Relaxed structures: InGaP2

One point defect at a time was put into InGaP2: P-on-Ga antisite; P interstitial. The perfect cell has 36 atoms. Its lattice was held, and the atoms relaxed.

A neutral P-on-Ga antisite in InGaP2 (P3m1), 36-atom cell, relaxed in PBE (VASP):
{"group": "R3m", "cell": {"a": 12.125, "c": 20.026}, "sites": [["Ga", "3a", 0, 0, 0.1138], ["Ga", "3a", 0, 0, 0.7769], ["Ga", "18c", 0.0003, 0.3366, 0.4449], ["In", "9b", 0.221, 0.1105, 0.946], ["In", "9b", 0.2218, 0.4436, 0.948], ["In", "9b", 0.2221, 0.4442, 0.2755], ["P", "3a", 0, 0, 0.2336], ["P", "3a", 0, 0, 0.4408], ["P", "3a", 0, 0, 0.5555], ["P", "3a", 0, 0, 0.8964], ["P", "9b", 0.2182, 0.4364, 0.077], ["P", "9b", 0.2212, 0.1106, 0.7387], ["P", "9b", 0.2212, 0.1106, 0.0745], ["P", "18c", 0.0009, 0.3322, 0.8975]]}

A neutral P interstitial in InGaP2 (P3m1), 36-atom cell, spin-polarized, relaxed in PBE (VASP):
37
Lattice="0 7.0005 6.6754 -6.0626 3.5002 -6.6754 -6.0626 -3.5002 6.6754" pbc="T T T"
In -6.091 3.576 -3.586
P -6.947 2.793 -1.109
P -5.871 4.673 -1.095
Ga -10.055 1.196 -0.015
Ga -2.028 1.225 -0.016
Ga -8.206 4.806 0.009
Ga -6.02 8.196 -0.015
Ga -6.073 0.985 0.064
Ga -3.855 4.841 0.064
P -2.087 1.259 2.346
P -10.035 1.218 2.359
P -6.032 1.173 2.417
P -8.032 4.693 2.362
P -3.989 4.717 2.417
P -6.027 8.168 2.36
In -6.017 3.526 3.328
In -8.059 0.025 3.365
In -4.013 0.008 3.384
In -10.057 3.539 3.36
In -1.969 3.554 3.383
In -8.045 7.023 3.362
In -4.008 7.047 3.366
P -8.053 0.051 5.931
P -4.094 0.057 5.944
P -6.044 3.542 5.925
P -10.005 3.621 5.932
P -2.055 3.613 5.943
P -8.095 6.921 5.934
P -4.023 7.028 5.932
Ga -6.067 1.214 6.689
Ga -8.047 4.691 6.701
Ga -4.043 4.732 6.691
P -6.021 1.207 9.081
P -8.041 4.693 9.086
P -4.01 4.69 9.082
In -6.028 3.533 10.056
P -6.051 3.55 12.629
